Relaxed structures: Al3GaP4

One point defect at a time was put into Al3GaP4: Ga vacancy; P vacancy; Al-on-P antisite. The perfect cell has 32 atoms. Its lattice was held, and the atoms relaxed.

A neutral Ga vacancy in Al3GaP4 (P-43m), 32-atom cell, spin-polarized, relaxed in PBE (VASP):
{"group": "I-43m", "cell": {"a": 11.01}, "sites": [["Al", "24g", 0.0001, 0.2481, 0.2481], ["Ga", "6b", 0, 0, 0.5], ["P", "8c", 0.1235, 0.1235, 0.8765], ["P", "24g", 0.1252, 0.3741, 0.6259]]}

A neutral P vacancy in Al3GaP4 (P-43m), 32-atom cell, spin-polarized, relaxed in PBE (VASP):
{"group": "R3m", "cell": {"a": 15.571, "c": 9.535}, "sites": [["Al", "9b", 0.0773, 0.1546, 0.6682], ["Al", "9b", 0.1666, 0.0833, 0.3324], ["Al", "18c", 0.0844, 0.4154, 0.668], ["Ga", "3a", 0, 0, 0.9767], ["Ga", "9b", 0, 0.5, 0.0015], ["P", "9b", 0.0005, 0.5003, 0.7497], ["P", "9b", 0.0824, 0.1648, 0.4189], ["P", "9b", 0.1661, 0.083, 0.0828], ["P", "18c", 0.0002, 0.246, 0.7509]]}

A neutral Al-on-P antisite in Al3GaP4 (P-43m), 32-atom cell, spin-polarized, relaxed in PBE (VASP):
{"group": "R3m", "cell": {"a": 15.571, "c": 9.535}, "sites": [["Al", "3a", 0, 0, 0.7548], ["Al", "9b", 0.0893, 0.1785, 0.6574], ["Al", "9b", 0.1682, 0.0841, 0.3351], ["Al", "18c", 0.0003, 0.249, 0.0015], ["Ga", "3a", 0, 0, 0.0084], ["Ga", "9b", 0.1672, 0.3343, 0.3308], ["P", "9b", 0.0003, 0.5002, 0.7494], ["P", "9b", 0.0839, 0.1678, 0.412], ["P", "9b", 0.1685, 0.0843, 0.0887], ["P", "18c", 0.0818, 0.4149, 0.4179]]}
